Computed properties of LuSc2ZnN (P4/mmm)

LuSc2ZnN was modelled from YSc2ZnN (P4/mmm) by replacing Y by Lu.

Structure relaxed by PBEsol in the program VASP. Relaxed separately: the hybrid HSE06 (our DFT code), the machine-learned potential MACE-MPA-0 and mBEEF (VASP).

Computing times, on virtual CPUs of a shared AMD EPYC server
Method | k-points | One run
PBEsol (VASP) | 8×8×8 | not given
mBEEF (VASP) | 8×8×8 | not given
r2SCAN (our DFT code) | 8×8×8 | 22 s on 1 CPU
HISS (our DFT code) | 7×7×7 | 34 s on 4 CPUs
HSE06 (our DFT code) | 7×7×7 | 27 s on 4 CPUs
MACE-MPA-0 | n/a | under 1 s on 1 CPU
One run is the wall time to compute the 5-atom cell from scratch, at fixed geometry with those k-points, plus any analysis of its bands, orbitals and charges, which differs between methods.

A machine-learned potential finds that this structure, once disturbed, distorts and gains at least 20 meV per atom. HSE06 tends to make a metal's bands too wide and its moments too large, so a GGA is often nearer to measurement. mBEEF is a meta-GGA that was fitted to molecules, solids and adsorption together. The density of states is a broadened average over interpolated bands, and can be 20% or more from the value at the Fermi level itself.

Tetragonal, P4/mmm (No. 123), with a = 4.367 Å, c = 4.571 Å
N 1b (0, 0, 1/2)
Sc 2e (0, 1/2, 1/2)
Zn 1c (1/2, 1/2, 0)
Lu 1a (0, 0, 0)

At 0 K, PBEsol in our DFT code finds no imaginary vibration at the zone centre, though MACE-MPA-0 finds it unstable, with imaginary vibration in a supercell of 40 atoms (down to 74i cm⁻¹).

Property | Method and value
Formation energy (eV/atom) | PBEsol gives −0.987, HSE06 gives −1.007, MACE-MPA-0 gives −0.952, mBEEF gives −0.990
Volume per atom (Å³) | PBEsol gives 17.43, HSE06 gives 17.99, MACE-MPA-0 gives 17.90, mBEEF gives 18.04
Bulk modulus (GPa) | HSE06 gives 107, MACE-MPA-0 gives 100
Density of states at E_F (states/eV per atom) | PBEsol gives 0.89, HSE06 gives 0.29, mBEEF gives 0.64
Shear modulus (GPa) | HSE06 gives 86, MACE-MPA-0 gives 64
Debye temperature from elasticity (K) | HSE06 gives 461, MACE-MPA-0 gives 401
Highest phonon at Γ (cm⁻¹) | HSE06 gives 458, MACE-MPA-0 gives 399

It has no band gap in PBEsol, and the states at the Fermi level are mainly Sc d and Lu d. It has none in HISS or HSE06 either.